Relaxed structures: NaI

The crystal structure of NaI was changed from rocksalt to Pmma, wurtzite or I41/amd. The composition was held, and the atoms and the lattice relaxed within each structure's symmetry.

NaI (Fm-3m), relaxed in PBE+D3(BJ) (Quantum ESPRESSO):
{"group": "Fm-3m", "cell": {"a": 6.366}, "sites": [["I", "4b", 0, 0, 0.5], ["Na", "4a", 0, 0, 0]]}

NaI (Cmmm), unstable to distortion according to a learned potential, relaxed in PBE+D3(BJ) (Quantum ESPRESSO) (doubtful):
{"group": "Cmmm", "cell": {"a": 4.797, "b": 6.737, "c": 4.097}, "sites": [["I", "2b", 0, 0.5, 0], ["Na", "2d", 0, 0, 0.5]]}

NaI (Cmmm), unstable to distortion according to a learned potential, relaxed in r2SCAN+D4 (VASP) (doubtful: it relaxed to a cell whose proportions differ from the given one's by over 8%):
{"group": "Cmmm", "cell": {"a": 4.612, "b": 7.367, "c": 4.198}, "sites": [["I", "2b", 0, 0.5, 0], ["Na", "2d", 0, 0, 0.5]]}

NaI (P63/mmc), relaxed in PBE+D3(BJ) (Quantum ESPRESSO):
{"group": "P6_3/mmc", "cell": {"a": 5.344, "c": 6.414}, "sites": [["I", "2c", "1/3", "2/3", 0.25], ["Na", "2d", "1/3", "2/3", 0.75]]}

NaI (P63/mmc), relaxed in r2SCAN+D4 (VASP):
{"group": "P6_3/mmc", "cell": {"a": 5.384, "c": 6.436}, "sites": [["I", "2c", "1/3", "2/3", 0.25], ["Na", "2d", "1/3", "2/3", 0.75]]}

NaI (I41/amd), unstable to distortion according to a learned potential, relaxed in PBE+D3(BJ) (Quantum ESPRESSO):
{"group": "I4_1/amd", "origin": 2, "cell": {"a": 4.381, "c": 14.547}, "sites": [["I", "4b", 0, 0.25, 0.375], ["Na", "4a", 0, 0.25, 0.875]]}

NaI (I41/amd), unstable to distortion according to a learned potential, relaxed in r2SCAN+D4 (VASP):
{"group": "I4_1/amd", "origin": 2, "cell": {"a": 4.38, "c": 15.477}, "sites": [["I", "4b", 0, 0.25, 0.375], ["Na", "4a", 0, 0.25, 0.875]]}
